Crystal record: Ba2SrTa2O8 (R-3m)

This crystal was derived from Ba3V2O8 (R-3m) by replacing 33.3% of the Ba by Sr in an ordered pattern, then replacing V by Ta.

VASP relaxed the cell in HSE06, with PBE PAW potentials (O, Sr_sv, Ba_sv_GW, Ta_pv), a 520 eV cutoff, Gaussian smearing of 0.02 eV, 25% exact exchange screened at 0.2 1/Å, and energies, forces and stresses corrected to twice the k-points along each axis by r2SCAN's change. A copy was also relaxed with r2SCAN (VASP) and the machine-learned potential PET-OMat-S+D3(BJ).

Computing times, on virtual CPUs of a shared Intel Xeon server
Method | k-points | One run
HSE06 (VASP) | 3×3×3 | 11 min on 16 CPUs
r2SCAN (VASP) | 5×5×5 | 4.9 min on 2 CPUs
mBJ (VASP) | 5×5×5 | 12 min on 1 CPU
G0W0@r2SCAN (VASP) | 3×3×3 | 21 min on 16 CPUs
evGW0@PBEsol (VASP) | 2×2×2 | 15 min on 16 CPUs
G0W0+BSE (VASP) | 4×4×4 | 16 min on 16 CPUs
PET-OMat-S+D3(BJ) | n/a | under 1 s on 1 CPU
One run is the wall time to compute the 13-atom cell from scratch, at fixed geometry with those k-points, plus any analysis of its bands, orbitals and charges, which differs between methods. Semilocal runs correct the energies, forces and stresses of HSE06 (VASP) for a coarse k-mesh, and a single run's time leaves them out. The time of a method with +BSE in its name includes its semilocal bands and screening, but not the run whose gap it borrows.

The HSE06 k-mesh is coarse, which can put its gap about 0.05 eV off. A review of the runs doubts the harmonic-mean electron mass from mBJ (VASP), as the result may have an error that comes from the set-up or the analysis.

The crystal is trigonal (R-3m). Its primitive cell in extended XYZ format, in Å:
13
Lattice="3.0431 5.2709 0 -3.0431 5.2709 0 0 -3.5139 6.9619" pbc="T T T"
O 0 0 6.576
O 0 7.028 0.386
O 1.525 2.634 4.935
O -1.525 4.394 2.027
O 0 5.275 4.935
O 0 1.753 2.027
O -1.525 2.634 4.935
O 1.525 4.394 2.027
Ta 0 3.514 1.436
Ta 0 3.514 5.526
Sr 0 0 0
Ba 0 0 4.087
Ba 0 7.028 2.875

Property | HSE06 | r2SCAN | PET-OMat-S+D3(BJ)
Band gap (eV) | 5.91 | 5.02 | n/a
Formation energy (eV/atom) | −3.069 | −3.239 | n/a
Volume per atom (Å³) | 17.18 | 17.09 | 17.29
Harmonic-mean electron mass (m_e) | 0.425 | 0.438 | n/a

In HSE06 the valence edge is mainly O p. The self-consistent evGW0@PBEsol in the program VASP gives a band gap of 6.19 eV. mBJ in the program VASP disagrees on the harmonic-mean electron mass, giving 0.876 m_e. Excitons were added by the Bethe-Salpeter equation (G0W0+BSE, in VASP), on PBEsol bands moved rigidly to the gap of G0W0@r2SCAN. The equation's k-mesh and limited bands can put its refractive index 5% off, or 10% near the absorption edge. Too narrow a borrowed gap puts the excitons too low by as much, and an index too high. In G0W0+BSE, the mean refractive index at 589 nm is 1.94.

At 0 K, PET-OMat-S+D3(BJ) finds it unstable against strain.